Relaxed structures: La2Pd4AgGa3

In La2Pd4AgGa3, a fraction x of the Pd atoms was replaced by Pt. Every composition used one cell of 20 atoms with 8 of these sites, and the atoms and the lattice relaxed.

La2Pd4AgGa3 (P-4m2), relaxed in PBEsol (doubtful: the k-mesh, or the interpolation on it, may be too coarse):
{"group": "P-4m2", "cell": {"a": 4.073, "c": 11.58}, "sites": [["Ag", "1c", 0.5, 0.5, 0.5], ["Ga", "1d", 0, 0, 0.5], ["Ga", "2g", 0, 0.5, 0.1269], ["La", "2g", 0, 0.5, 0.744], ["Pd", "1a", 0, 0, 0], ["Pd", "1b", 0.5, 0.5, 0], ["Pd", "2g", 0, 0.5, 0.3443]]}

La2Pt4AgGa3 (P-4m2), relaxed in PBEsol (doubtful: the k-mesh, or the interpolation on it, may be too coarse):
{"group": "P-4m2", "cell": {"a": 4.115, "c": 11.374}, "sites": [["Ag", "1c", 0.5, 0.5, 0.5], ["Ga", "1d", 0, 0, 0.5], ["Ga", "2g", 0, 0.5, 0.127], ["La", "2g", 0, 0.5, 0.7467], ["Pt", "1a", 0, 0, 0], ["Pt", "1b", 0.5, 0.5, 0], ["Pt", "2g", 0, 0.5, 0.3449]]}
